Relaxed structures: Sn2S3Te

One point defect at a time was put into a sheet of Sn2S3Te: S vacancy (site 1 of 2); Sn vacancy (next to 5 S and 1 Te); Te vacancy. The perfect cell has 36 atoms. Its lattice was held, and the atoms relaxed.

A sheet of Sn2S3Te, relaxed in r2SCAN:
36
Lattice="11.3383 6.5502 0 -11.3383 6.5502 0 0 0 16.8159" pbc="T T F"
Te -3.779 5.47 6.547
Te 3.779 5.47 6.547
Te 0 12.02 6.547
S -1.879 2.179 6.99
S 1.879 2.179 6.99
S -7.559 5.46 6.982
S 0 5.46 6.982
S 7.559 5.46 6.982
S -5.659 8.729 6.99
S -1.9 8.729 6.99
S 1.9 8.729 6.99
S 5.659 8.729 6.99
Sn -3.779 3.248 8.388
Sn 3.779 3.248 8.388
Sn 0 3.302 8.428
Sn -9.409 6.55 8.408
Sn -5.709 6.55 8.408
Sn -1.85 6.55 8.408
Sn 1.85 6.55 8.408
Sn 5.709 6.55 8.408
Sn 9.409 6.55 8.408
Sn 0 9.799 8.388
Sn -3.779 9.852 8.428
Sn 3.779 9.852 8.428
S -5.659 4.371 9.826
S -1.9 4.371 9.826
S 1.9 4.371 9.826
S 5.659 4.371 9.826
S -7.559 7.641 9.834
S 0 7.641 9.834
S 7.559 7.641 9.834
S -1.879 10.921 9.826
S 1.879 10.921 9.826
Te 0 1.08 10.269
Te -3.779 7.63 10.269
Te 3.779 7.63 10.269

A sheet of Sn2S3Te, relaxed in PBEsol:
36
Lattice="11.2395 6.491 0 -11.2395 6.491 0 0 0 16.8159" pbc="T T F"
Te -3.747 5.419 6.541
Te 3.747 5.419 6.541
Te 0 11.91 6.541
S -1.868 2.159 6.974
S 1.868 2.159 6.974
S -7.493 5.413 6.964
S 0 5.413 6.964
S 7.493 5.413 6.964
S -5.614 8.65 6.974
S -1.879 8.65 6.974
S 1.879 8.65 6.974
S 5.614 8.65 6.974
Sn -3.747 3.222 8.398
Sn 3.747 3.222 8.398
Sn 0 3.269 8.418
Sn -9.33 6.491 8.408
Sn -5.656 6.491 8.408
Sn -1.837 6.491 8.408
Sn 1.837 6.491 8.408
Sn 5.656 6.491 8.408
Sn 9.33 6.491 8.408
Sn 0 9.713 8.398
Sn -3.747 9.76 8.418
Sn 3.747 9.76 8.418
S -5.614 4.331 9.841
S -1.879 4.331 9.841
S 1.879 4.331 9.841
S 5.614 4.331 9.841
S -1.868 10.822 9.841
S 1.868 10.822 9.841
S -7.493 7.569 9.852
S 0 7.569 9.852
S 7.493 7.569 9.852
Te 0 1.072 10.275
Te -3.747 7.563 10.275
Te 3.747 7.563 10.275

A neutral S vacancy (site 1 of 2) in a sheet of Sn2S3Te, 36-atom cell, relaxed in r2SCAN:
35
Lattice="11.3383 6.5502 0 -11.3383 6.5502 0 0 0 16.8159" pbc="T T F"
Te -3.561 5.332 6.299
Te -0.032 11.986 6.59
Te 3.844 5.251 6.667
S -7.731 5.358 6.776
S 5.655 8.638 6.91
S -1.87 2.115 6.959
S 1.842 2.244 7.04
S 0.023 5.462 7.01
S 1.897 8.654 6.952
S 7.588 5.327 7.145
S -1.967 8.813 7.077
Sn -5.708 6.65 7.945
Sn -3.8 3.261 8.247
Sn 3.8 9.874 8.29
Sn -0.079 3.302 8.431
Sn -9.39 6.544 8.375
Sn -1.92 6.544 8.365
Sn 0.068 9.783 8.418
Sn 5.723 6.527 8.453
Sn 1.82 6.572 8.454
Sn 9.447 6.586 8.479
Sn 3.528 3.31 8.711
Sn -3.533 9.934 8.812
S -5.645 4.548 9.534
S -1.968 4.349 9.782
S -7.588 7.683 9.826
S -0.032 7.655 9.842
S 7.546 7.706 9.822
S 1.951 10.905 9.796
S 5.648 4.303 9.893
S 1.758 4.452 9.993
S -1.704 11.006 10.03
Te 3.803 7.698 10.238
Te 0.041 1.115 10.292
Te -3.79 7.591 10.28

A neutral S vacancy (site 1 of 2) in a sheet of Sn2S3Te, 36-atom cell, relaxed in PBEsol:
35
Lattice="11.2395 6.491 0 -11.2395 6.491 0 0 0 16.8159" pbc="T T F"
Te -3.697 5.384 6.444
Te -0.009 11.869 6.516
Te 3.787 5.257 6.57
S -1.892 2.173 6.915
S -7.516 5.341 6.862
S 1.877 8.617 6.916
S 5.617 8.619 6.926
S 1.84 2.241 6.971
S 7.533 5.311 7.036
S -0.018 5.417 6.954
S -1.945 8.741 7.025
Sn -9.32 6.486 8.332
Sn 3.742 9.727 8.338
Sn -3.757 3.199 8.352
Sn -0.078 3.284 8.39
Sn -5.644 6.365 8.358
Sn -1.876 6.505 8.403
Sn 1.801 6.514 8.404
Sn 5.671 6.467 8.409
Sn 9.381 6.539 8.411
Sn 0.06 9.716 8.403
Sn 3.502 3.323 8.604
Sn -3.506 9.875 8.698
S 5.597 4.24 9.836
S -5.621 4.308 9.798
S -1.934 4.304 9.826
S -7.465 7.629 9.783
S 7.506 7.589 9.846
S 1.922 10.804 9.807
S 1.742 4.392 9.949
S -0.017 7.607 9.858
S -1.701 10.906 9.986
Te 3.75 7.576 10.246
Te 0.061 1.119 10.257
Te -3.782 7.578 10.306

A neutral Sn vacancy (next to 5 S and 1 Te) in a sheet of Sn2S3Te, 36-atom cell, relaxed in r2SCAN:
35
Lattice="11.3383 6.5502 0 -11.3383 6.5502 0 0 0 16.8159" pbc="T T F"
Te -3.818 5.548 6.434
Te 0.038 12.098 6.434
S -7.559 5.412 6.845
S -1.866 2.252 6.891
S 1.897 2.278 6.902
S 0.073 5.579 6.947
S 7.486 5.579 6.947
S -5.676 8.828 6.902
S -1.913 8.803 6.891
S 1.951 8.591 6.979
S 5.608 8.591 6.979
Te 3.779 3.56 8.13
Sn -3.766 3.323 8.28
Sn -9.337 6.604 8.347
Sn -5.781 6.604 8.347
Sn -1.907 6.622 8.31
Sn 9.466 6.622 8.31
Sn -0.014 9.873 8.28
Sn 3.779 9.89 8.349
Sn 0.005 3.392 8.358
Sn -3.785 9.943 8.358
Sn 1.648 6.682 8.643
Sn 5.911 6.682 8.643
S -5.606 4.364 9.707
S -1.913 4.462 9.72
S 1.827 10.914 9.707
S -1.866 11.012 9.72
S 1.754 4.533 9.838
S 5.805 4.533 9.838
S -7.559 7.212 9.917
S -0.164 7.804 9.866
S 7.723 7.804 9.866
Te 0.028 1.162 10.173
Te -3.808 7.712 10.173
Te 3.779 7.691 10.27

A neutral Sn vacancy (next to 5 S and 1 Te) in a sheet of Sn2S3Te, 36-atom cell, relaxed in PBEsol:
35
Lattice="11.2395 6.491 0 -11.2395 6.491 0 0 0 16.8159" pbc="T T F"
Te -3.774 5.491 6.427
Te 0.028 11.982 6.427
S -7.493 5.383 6.822
S -1.862 2.226 6.877
S 1.875 2.268 6.884
S 0.095 5.525 6.941
S 7.398 5.525 6.941
S -1.884 8.717 6.877
S -5.621 8.759 6.884
S 1.937 8.52 6.971
S 5.556 8.52 6.971
Te 3.747 3.539 8.174
Sn -3.742 3.291 8.294
Sn -0.001 3.344 8.344
Sn -9.269 6.559 8.323
Sn -5.717 6.559 8.323
Sn -1.878 6.555 8.312
Sn 9.371 6.555 8.312
Sn -3.746 9.835 8.344
Sn -0.004 9.782 8.294
Sn 3.747 9.814 8.339
Sn 1.665 6.605 8.641
Sn 5.828 6.605 8.641
S -5.576 4.357 9.722
S -1.884 4.413 9.737
S 1.83 10.848 9.722
S -1.863 10.904 9.737
S 1.76 4.45 9.857
S 5.733 4.45 9.857
S -7.493 7.211 9.895
S -0.151 7.719 9.882
S 7.644 7.719 9.882
Te 0.02 1.147 10.176
Te -3.767 7.638 10.176
Te 3.747 7.639 10.287

A neutral Te vacancy in a sheet of Sn2S3Te, 36-atom cell, relaxed in r2SCAN:
35
Lattice="11.3383 6.5502 0 -11.3383 6.5502 0 0 0 16.8159" pbc="T T F"
Te -3.771 5.439 6.462
Te -0.009 11.989 6.462
S -1.876 2.209 6.937
S -7.559 5.414 6.931
S -1.904 8.759 6.937
S 1.997 2.287 6.996
S 0.083 5.482 6.978
S 7.476 5.482 6.978
S 1.909 8.658 6.984
S 5.65 8.658 6.984
S -5.776 8.837 6.996
Sn -3.753 3.268 8.353
Sn 0.017 3.316 8.378
Sn -9.425 6.501 8.364
Sn -5.692 6.501 8.364
Sn -1.886 6.562 8.361
Sn 9.445 6.562 8.361
Sn -0.026 9.818 8.353
Sn 3.779 9.834 8.395
Sn -3.796 9.866 8.378
Sn 3.779 3.013 8.646
Sn 1.711 6.654 8.607
Sn 5.848 6.654 8.607
S -5.628 4.321 9.794
S -1.888 4.38 9.784
S 1.97 4.352 9.829
S 5.589 4.352 9.829
S -1.892 10.931 9.784
S 1.849 10.872 9.794
S -7.559 7.479 9.936
S -0.104 7.714 9.907
S 7.663 7.714 9.907
Te 0.031 1.118 10.233
Te -3.81 7.669 10.233
Te 3.779 7.673 10.338

A neutral Te vacancy in a sheet of Sn2S3Te, 36-atom cell, relaxed in PBEsol:
35
Lattice="11.2395 6.491 0 -11.2395 6.491 0 0 0 16.8159" pbc="T T F"
Te -3.738 5.378 6.456
Te -0.009 11.869 6.456
S -1.869 2.189 6.92
S -7.493 5.367 6.909
S -1.878 8.68 6.92
S 1.982 2.264 6.973
S 0.091 5.448 6.967
S 7.402 5.448 6.967
S 1.888 8.565 6.983
S 5.605 8.565 6.983
S -5.729 8.755 6.973
Sn -3.721 3.239 8.369
Sn 0.012 3.283 8.363
Sn -9.346 6.445 8.355
Sn -5.64 6.445 8.355
Sn -1.875 6.503 8.359
Sn 9.368 6.503 8.359
Sn -0.025 9.73 8.369
Sn 3.747 9.748 8.391
Sn -3.759 9.774 8.363
Sn 3.747 2.987 8.634
Sn 1.69 6.595 8.623
Sn 5.803 6.595 8.623
S -5.584 4.287 9.811
S -1.866 4.342 9.8
S 1.947 4.314 9.836
S 5.546 4.314 9.836
S -1.881 10.833 9.8
S 1.838 10.778 9.811
S -7.493 7.404 9.942
S -0.119 7.645 9.935
S 7.612 7.645 9.935
Te 0.034 1.11 10.233
Te -3.781 7.601 10.233
Te 3.747 7.605 10.343
